Computed properties of Sc4Au3Cu (P4/mmm)

This crystal was derived from Sc4Rh3Cu (P4/mmm) by replacing Rh by Au.

Method
r2SCAN: meta-GGA DFT (VASP), gave the structure
PBEsol: plane-wave DFT (GPAW), relaxed for itself
MACE-MPA-0: machine-learned potential, relaxed for itself
LDA: plane-wave DFT (VASP), relaxed for itself

Computing times, on virtual CPUs of a shared Intel Xeon server
Method | k-points | One run
r2SCAN (VASP) | 11×11×3 | not given
r2SCAN (GPAW) | 11×11×3 | 3.3 min on 8 CPUs
PBEsol (GPAW) | 11×11×3 | 2 min on 4 CPUs
LDA (VASP) | 11×11×3 | not given
MS2 (GPAW) | 11×11×3 | 3.1 min on 6 CPUs
MACE-MPA-0 | n/a | under 1 s on 1 CPU
One run is the wall time to compute the 8-atom cell from scratch, at fixed geometry with those k-points, plus any analysis of its bands, orbitals and charges, which differs between methods.

The density of states is a broadened average over interpolated bands, and can be 20% or more from the value at the Fermi level itself.

Structure
data_Sc4Au3Cu
_symmetry_space_group_name_H-M 'P4/mmm'
_symmetry_Int_Tables_number 123
_cell_length_a 3.35
_cell_length_b 3.35
_cell_length_c 13.431
_cell_angle_alpha 90
_cell_angle_beta 90
_cell_angle_gamma 90
loop_
_atom_site_label
_atom_site_fract_x
_atom_site_fract_y
_atom_site_fract_z
Sc1 0 0 0.128
Sc2 0 0 0.3826
Cu1 0.5 0.5 0.5
Au1 0.5 0.5 0
Au2 0.5 0.5 0.2564

Properties
Property | r2SCAN | PBEsol | MACE-MPA-0 | LDA
Formation energy (eV/atom) | −0.730 | −0.708 | −0.671 | −0.700
Volume per atom (Å³) | 18.84 | 18.36 | 19.16 | 17.79
Bulk modulus (GPa) | n/a | n/a | 83 | n/a
Density of states at E_F (states/eV per atom) | 0.63 | 0.75 | n/a | 0.79

It has no band gap in r2SCAN.

Stability
At 0 K, MACE-MPA-0 finds a vibration that is very soft or unstable.